Relaxed structures: InAl6P4As3

One point defect at a time was put into InAl6P4As3: As-on-Al antisite (site 3 of 6); In-on-Al antisite (site 3 of 6). The perfect cell has 42 atoms. Its lattice was held, and the atoms relaxed.

InAl6P4As3 (R3m), relaxed in HSE06:
{"group": "R3m", "cell": {"a": 3.976, "c": 68.234}, "sites": [["Al", "3a", 0, 0, 0.2862], ["Al", "3a", 0, 0, 0.4285], ["Al", "3a", 0, 0, 0.5711], ["Al", "3a", 0, 0, 0.7135], ["Al", "3a", 0, 0, 0.8588], ["Al", "3a", 0, 0, 0.9985], ["As", "3a", 0, 0, 0.0345], ["As", "3a", 0, 0, 0.6071], ["As", "3a", 0, 0, 0.7495], ["In", "3a", 0, 0, 0.1439], ["P", "3a", 0, 0, 0.1813], ["P", "3a", 0, 0, 0.3209], ["P", "3a", 0, 0, 0.463], ["P", "3a", 0, 0, 0.8936]]}

InAl6P4As3 (started in R3m), relaxed in PBEsol (doubtful: it relaxed to a cell whose proportions differ from the given one's by over 8%):
{"group": "Cm", "cell": {"a": 6.875, "b": 3.969, "c": 22.819, "beta": 95.76}, "sites": [["Al", "2a", 0.071, 0.5, 0.7131], ["Al", "2a", 0.2136, 0.5, 0.1405], ["Al", "2a", 0.2862, 0, 0.8584], ["Al", "2a", 0.3586, 0.5, 0.576], ["Al", "2a", 0.4285, 0, 0.2855], ["Al", "2a", 0.4984, 0.5, 0.9953], ["As", "2a", 0.0345, 0, 0.1034], ["As", "2a", 0.1071, 0.5, 0.8212], ["As", "2a", 0.2495, 0.5, 0.2486], ["In", "2a", 0.1439, 0, 0.4317], ["P", "2a", 0.1812, 0, 0.5437], ["P", "2a", 0.3209, 0, 0.9628], ["P", "2a", 0.3935, 0.5, 0.6805], ["P", "2a", 0.4631, 0, 0.3891]]}

InAl6P4As3 (R3m), relaxed in r2SCAN+rVV10:
{"group": "R3m", "cell": {"a": 3.966, "c": 68.094}, "sites": [["Al", "3a", 0, 0, 0.0015], ["Al", "3a", 0, 0, 0.1412], ["Al", "3a", 0, 0, 0.2865], ["Al", "3a", 0, 0, 0.4288], ["Al", "3a", 0, 0, 0.5716], ["Al", "3a", 0, 0, 0.7138], ["As", "3a", 0, 0, 0.2505], ["As", "3a", 0, 0, 0.3928], ["As", "3a", 0, 0, 0.9655], ["In", "3a", 0, 0, 0.8561], ["P", "3a", 0, 0, 0.1064], ["P", "3a", 0, 0, 0.5371], ["P", "3a", 0, 0, 0.679], ["P", "3a", 0, 0, 0.8187]]}

A neutral As-on-Al antisite (site 3 of 6) in InAl6P4As3 (R3m), 42-atom cell, relaxed in HSE06:
42
Lattice="-5.9633 3.4429 0 5.9633 3.4429 0 -1.9878 -1.1476 -22.7447" pbc="T T T"
As -3.975 2.294 -20.385
As 0 2.295 -20.385
As 3.975 2.297 -20.385
Al -5.962 3.443 -19.546
Al -1.987 3.444 -19.546
Al 1.987 3.442 -19.544
As -5.962 3.442 -17.094
As -1.988 3.445 -17.094
As 1.986 3.442 -17.092
Al -1.988 1.148 -16.265
Al 1.988 1.147 -16.253
Al -0.001 4.591 -16.253
P -1.987 1.148 -13.917
P 1.988 1.148 -13.901
P 0 4.591 -13.901
In -3.97 2.292 -12.938
In -0.005 2.292 -12.938
In 3.975 2.302 -12.938
P -3.966 2.29 -10.387
P -0.009 2.29 -10.387
P 3.976 2.306 -10.387
Al -5.95 3.435 -9.654
Al 1.975 3.435 -9.654
Al -1.988 3.458 -9.654
P -5.843 3.373 -7.292
P 1.867 3.373 -7.292
P -1.988 3.582 -7.292
As -1.988 1.148 -6.55
Al 1.988 1.148 -6.516
Al 0 4.591 -6.516
As 1.988 1.148 -4.06
As 0 4.591 -4.06
As -1.988 1.148 -3.986
Al -3.996 2.307 -3.204
Al 0.021 2.307 -3.204
Al -1.988 5.714 -3.204
P -3.977 2.296 -0.835
P 0.001 2.296 -0.835
P -1.988 5.737 -0.835
Al -0.001 0.001 -0.094
Al -1.988 3.442 -0.094
Al 1.988 3.443 -0.094

A neutral As-on-Al antisite (site 3 of 6) in InAl6P4As3 (R3m), 42-atom cell, relaxed in PBEsol (doubtful: it relaxed to a cell whose proportions differ from the given one's by over 8%):
42
Lattice="-5.9542 3.4376 0 5.9542 3.4376 0 -1.9847 -1.1459 -22.7032" pbc="T T T"
As -3.968 2.291 -20.348
As 0.001 2.292 -20.348
As 3.969 2.293 -20.348
Al -5.953 3.437 -19.509
Al -1.984 3.439 -19.509
Al 1.984 3.437 -19.506
As -5.953 3.436 -17.06
As -1.985 3.44 -17.06
As 1.982 3.436 -17.058
Al -1.985 1.146 -16.233
Al 1.984 1.145 -16.22
Al -0.001 4.584 -16.22
P -1.984 1.146 -13.887
P 1.985 1.146 -13.871
P 0 4.584 -13.871
In -3.964 2.288 -12.911
In -0.005 2.289 -12.911
In 3.969 2.298 -12.911
P -3.961 2.287 -10.369
P -0.008 2.287 -10.369
P 3.97 2.301 -10.369
Al -5.943 3.432 -9.643
Al 1.974 3.432 -9.643
Al -1.985 3.45 -9.643
P -5.844 3.374 -7.283
P 1.874 3.374 -7.283
P -1.985 3.565 -7.283
As -1.985 1.146 -6.539
Al 1.985 1.146 -6.507
Al 0 4.584 -6.507
As 1.985 1.146 -4.057
As 0 4.584 -4.057
As -1.984 1.146 -3.974
Al -3.99 2.304 -3.198
Al 0.021 2.304 -3.198
Al -1.985 5.705 -3.198
P -3.971 2.292 -0.832
P 0.002 2.293 -0.832
P -1.985 5.727 -0.832
Al -0.002 0.001 -0.095
Al -1.985 3.436 -0.095
Al 1.986 3.438 -0.095

A neutral As-on-Al antisite (site 3 of 6) in InAl6P4As3 (R3m), 42-atom cell, relaxed in r2SCAN:
42
Lattice="-5.963 3.4427 0 5.963 3.4427 0 -1.9877 -1.1476 -22.7481" pbc="T T T"
As -3.974 2.294 -20.386
As 0.001 2.295 -20.386
As 3.975 2.297 -20.386
Al -5.962 3.442 -19.55
Al -1.987 3.444 -19.55
Al 1.987 3.442 -19.547
As -5.961 3.442 -17.1
As -1.988 3.445 -17.1
As 1.985 3.441 -17.098
Al -1.988 1.148 -16.274
Al 1.987 1.147 -16.262
Al -0.001 4.59 -16.262
P -1.987 1.148 -13.927
P 1.988 1.147 -13.911
P 0 4.59 -13.911
In -3.97 2.292 -12.943
In -0.005 2.292 -12.942
In 3.975 2.302 -12.943
P -3.966 2.29 -10.389
P -0.009 2.29 -10.389
P 3.975 2.306 -10.389
Al -5.95 3.435 -9.657
Al 1.975 3.435 -9.657
Al -1.988 3.458 -9.657
P -5.838 3.371 -7.295
P 1.863 3.371 -7.296
P -1.988 3.587 -7.295
As -1.988 1.147 -6.545
Al 1.988 1.148 -6.512
Al 0 4.59 -6.512
As 1.988 1.148 -4.058
As 0 4.59 -4.058
As -1.988 1.148 -3.971
Al -3.997 2.308 -3.202
Al 0.022 2.308 -3.202
Al -1.988 5.713 -3.202
P -3.978 2.296 -0.832
P 0.002 2.296 -0.832
P -1.988 5.736 -0.832
Al -0.001 0.001 -0.089
Al -1.988 3.441 -0.089
Al 1.989 3.443 -0.089

A neutral As-on-Al antisite (site 3 of 6) in InAl6P4As3 (R3m), 42-atom cell, relaxed in r2SCAN+rVV10:
42
Lattice="-5.9496 3.435 0 5.9496 3.435 0 -1.9832 -1.145 -22.6981" pbc="T T T"
As -3.965 2.289 -20.341
As 0 2.29 -20.341
As 3.966 2.291 -20.341
Al -5.948 3.435 -19.507
Al -1.983 3.436 -19.507
Al 1.982 3.435 -19.504
As -5.948 3.434 -17.062
As -1.983 3.437 -17.062
As 1.981 3.434 -17.06
Al -1.983 1.145 -16.238
Al 1.983 1.144 -16.225
Al -0.001 4.58 -16.225
P -1.983 1.145 -13.896
P 1.983 1.145 -13.879
P 0 4.58 -13.879
In -3.961 2.287 -12.912
In -0.006 2.287 -12.912
In 3.966 2.297 -12.912
P -3.957 2.285 -10.366
P -0.009 2.285 -10.366
P 3.966 2.301 -10.366
Al -5.937 3.428 -9.637
Al -1.983 3.449 -9.637
Al 1.971 3.428 -9.637
P -5.827 3.364 -7.279
P 1.86 3.364 -7.279
P -1.983 3.577 -7.279
As -1.983 1.145 -6.533
Al 1.983 1.145 -6.496
Al 0 4.58 -6.496
As -1.983 1.145 -3.967
As 1.983 1.145 -4.049
As 0 4.58 -4.049
Al -3.987 2.302 -3.196
Al 0.021 2.302 -3.196
Al -1.983 5.701 -3.196
P -3.968 2.291 -0.831
P 0.002 2.291 -0.831
P -1.983 5.723 -0.831
Al -0.001 0.001 -0.09
Al -1.983 3.433 -0.09
Al 1.984 3.435 -0.089

A neutral In-on-Al antisite (site 3 of 6) in InAl6P4As3 (R3m), 42-atom cell, relaxed in HSE06:
42
Lattice="-5.9633 3.4429 0 5.9633 3.4429 0 -1.9878 -1.1476 -22.7447" pbc="T T T"
As -3.975 2.292 -20.375
As 0.002 2.296 -20.375
As 3.973 2.297 -20.375
Al -5.963 3.442 -19.544
Al -1.988 3.444 -19.544
Al 1.987 3.442 -19.537
As -5.961 3.442 -17.094
As -1.988 3.445 -17.094
As 1.986 3.442 -17.089
Al -1.987 1.148 -16.27
Al -3.975 4.59 -16.259
Al -0.001 4.591 -16.259
P -1.988 1.148 -13.925
P 1.988 1.147 -13.91
P -0.001 4.591 -13.91
In -3.97 2.292 -12.953
In -0.005 2.292 -12.954
In 3.975 2.301 -12.953
P -3.964 2.288 -10.407
P -0.012 2.289 -10.407
P 3.975 2.309 -10.407
Al -5.946 3.433 -9.68
Al 1.971 3.433 -9.68
Al -1.988 3.462 -9.68
P -5.859 3.383 -7.319
P 1.884 3.383 -7.319
P -1.988 3.563 -7.319
In -1.988 1.148 -6.51
Al 1.988 1.148 -6.526
Al 0 4.591 -6.526
As 1.988 1.148 -4.061
As 0 4.591 -4.061
As -1.988 1.148 -3.913
Al -3.996 2.307 -3.181
Al 0.02 2.307 -3.181
Al -1.988 5.714 -3.181
P -3.984 2.301 -0.814
P 0.009 2.301 -0.815
P -1.988 5.728 -0.814
Al -0.004 0.003 -0.081
Al -1.987 3.438 -0.081
Al 1.992 3.445 -0.081

A neutral In-on-Al antisite (site 3 of 6) in InAl6P4As3 (R3m), 42-atom cell, relaxed in PBEsol (doubtful: it relaxed to a cell whose proportions differ from the given one's by over 8%):
42
Lattice="-5.9542 3.4376 0 5.9542 3.4376 0 -1.9847 -1.1459 -22.7032" pbc="T T T"
As -3.969 2.288 -20.338
As 0.002 2.293 -20.338
As 3.966 2.294 -20.338
Al -5.953 3.437 -19.508
Al -1.985 3.439 -19.508
Al 1.983 3.437 -19.499
As -5.952 3.437 -17.061
As -1.984 3.44 -17.061
As 1.983 3.437 -17.054
Al -1.983 1.147 -16.238
Al -3.969 4.582 -16.225
Al -0.001 4.584 -16.225
P -1.985 1.146 -13.895
P 1.984 1.145 -13.878
P -0.001 4.584 -13.878
In -3.964 2.288 -12.925
In -0.006 2.289 -12.925
In 3.969 2.298 -12.925
P -3.958 2.285 -10.388
P -0.011 2.285 -10.388
P 3.97 2.306 -10.388
Al -5.938 3.429 -9.667
Al 1.969 3.429 -9.667
Al -1.984 3.456 -9.667
P -5.852 3.379 -7.308
P 1.883 3.379 -7.308
P -1.985 3.555 -7.308
In -1.985 1.146 -6.5
Al 1.985 1.146 -6.517
Al 0 4.584 -6.517
As 1.985 1.146 -4.058
As 0 4.584 -4.058
As -1.985 1.146 -3.908
Al -3.991 2.304 -3.177
Al 0.022 2.304 -3.178
Al -1.985 5.704 -3.177
P -3.978 2.297 -0.812
P 0.009 2.297 -0.813
P -1.984 5.719 -0.812
Al -0.004 0.003 -0.083
Al -1.984 3.432 -0.083
Al 1.989 3.44 -0.083

A neutral In-on-Al antisite (site 3 of 6) in InAl6P4As3 (R3m), 42-atom cell, relaxed in r2SCAN:
42
Lattice="-5.963 3.4427 0 5.963 3.4427 0 -1.9877 -1.1476 -22.7481" pbc="T T T"
As -3.975 2.292 -20.376
As 0.002 2.296 -20.376
As 3.972 2.297 -20.376
Al -5.962 3.442 -19.548
Al -1.988 3.444 -19.548
Al 1.986 3.442 -19.541
As -5.961 3.442 -17.1
As -1.987 3.445 -17.1
As 1.986 3.442 -17.095
Al -1.987 1.148 -16.279
Al -3.975 4.59 -16.267
Al -0.001 4.591 -16.267
P -1.987 1.148 -13.934
P 1.988 1.147 -13.918
P -0.001 4.59 -13.918
In -3.97 2.292 -12.956
In -0.005 2.292 -12.956
In 3.975 2.302 -12.956
P -3.963 2.288 -10.407
P -0.012 2.288 -10.407
P 3.975 2.309 -10.407
Al -5.946 3.433 -9.68
Al 1.971 3.433 -9.68
Al -1.988 3.462 -9.68
P -5.857 3.381 -7.318
P 1.881 3.381 -7.318
P -1.988 3.566 -7.318
In -1.988 1.148 -6.508
Al 1.988 1.148 -6.522
Al 0 4.59 -6.522
As 1.988 1.147 -4.059
As 0 4.59 -4.059
As -1.988 1.147 -3.91
Al -3.996 2.307 -3.182
Al 0.02 2.307 -3.182
Al -1.988 5.714 -3.182
P -3.984 2.3 -0.813
P 0.009 2.3 -0.814
P -1.987 5.728 -0.813
Al -0.004 0.003 -0.077
Al -1.987 3.438 -0.077
Al 1.991 3.445 -0.077

A neutral In-on-Al antisite (site 3 of 6) in InAl6P4As3 (R3m), 42-atom cell, relaxed in r2SCAN+rVV10:
42
Lattice="-5.9496 3.435 0 5.9496 3.435 0 -1.9832 -1.145 -22.6981" pbc="T T T"
As -3.966 2.286 -20.331
As 0.002 2.291 -20.331
As 3.963 2.292 -20.331
Al -5.949 3.434 -19.505
Al -1.983 3.436 -19.505
Al 1.982 3.434 -19.497
As -5.947 3.434 -17.062
As -1.983 3.437 -17.062
As 1.982 3.434 -17.056
Al -1.982 1.146 -16.243
Al -3.966 4.579 -16.231
Al -0.001 4.581 -16.231
P -1.983 1.145 -13.903
P 1.983 1.144 -13.887
P -0.001 4.58 -13.887
In -3.961 2.286 -12.926
In -0.006 2.287 -12.926
In 3.966 2.297 -12.926
P -3.954 2.283 -10.384
P -0.012 2.283 -10.384
P 3.966 2.304 -10.384
Al -5.933 3.426 -9.661
Al 1.967 3.426 -9.66
Al -1.983 3.454 -9.661
P -5.844 3.374 -7.302
P 1.877 3.374 -7.302
P -1.983 3.557 -7.302
In -1.983 1.145 -6.494
Al 1.983 1.145 -6.508
Al 0 4.58 -6.508
As 1.983 1.145 -4.051
As 0 4.58 -4.051
As -1.983 1.145 -3.903
Al -3.987 2.302 -3.175
Al 0.021 2.302 -3.176
Al -1.983 5.701 -3.175
P -3.975 2.295 -0.811
P 0.009 2.295 -0.812
P -1.983 5.715 -0.811
Al -0.004 0.003 -0.077
Al -1.983 3.43 -0.077
Al 1.987 3.437 -0.077
